Crystal record: Ba2Zn3CdO6 (C2)

Ba2Zn3CdO6 was derived from BaZn2O3 (Immm) by replacing 25% of the Zn by Cd in an ordered pattern.

We optimised the atoms and lattice with plane-wave r2SCAN, keeping the symmetry. We then ran the hybrid HSE06 on the result. For comparison we relaxed it with PBEsol.

Computing times, on virtual CPUs of a shared AMD EPYC server
Method | k-points | One run
r2SCAN | 5×4×5 | 90 s on 1 CPU
PBEsol | 5×4×5 | 54 s on 1 CPU
r2SCAN+D3(BJ)-ATM | 5×4×5 | 52 s on 1 CPU
HSE06 | 3×3×3 | 65 s on 1 CPU
HISS+SOC | 3×3×3 | 4.8 min on 2 CPUs
One run is the wall time to compute the 12-atom cell from scratch, at fixed geometry with those k-points, plus any analysis of its bands, orbitals and charges, which differs between methods.

A static permittivity above about 25 can be sensitive to the pseudopotential for Ba. Programs then differ by 10 to 40%, and two that agree can share an error.

Monoclinic, C2 (No. 5), with a = 5.633 Å, b = 10.798 Å, c = 5.656 Å, β = 102.1°
O 2b (0, 0.0143, 1/2), 2a (0, 0.4963, 0), 4c (0.247, 0.2026, 0.226), 4c (0.237, 0.2869, 0.750)
Cd 2b (0, 0.8140, 1/2)
Zn 2a (0, 0.3103, 0), 2a (0, 0.6855, 0), 2b (0, 0.1930, 1/2)
Ba 2a (0, 0.0041, 0), 2b (0, 0.5037, 1/2)

At 0 K, r2SCAN finds no imaginary vibration at the zone centre. Its r2SCAN energy of mixing from BaZn2O3 and BaCd2O3 in the Immm structure is +18 meV/atom.

Property | r2SCAN | HSE06 | PBEsol
Band gap (eV) | 1.70 | 2.67 | 1.17
Formation energy (eV/atom) | −1.945 | n/a | −1.786
Volume per atom (Å³) | 14.02 | n/a | 13.78
Mean static permittivity | 28.0 | n/a | n/a
Bulk modulus (GPa) | n/a | n/a | 114
Harmonic-mean electron mass (m_e) | 0.308 | n/a | 0.275

In r2SCAN the gap is direct in this ordered cell; the valence edge is mainly O p; the conduction edge is mainly Ba s, O s and Zn s. The hybrid HISS+SOC in a DFT program disagrees on the band gap, giving 3.47 eV.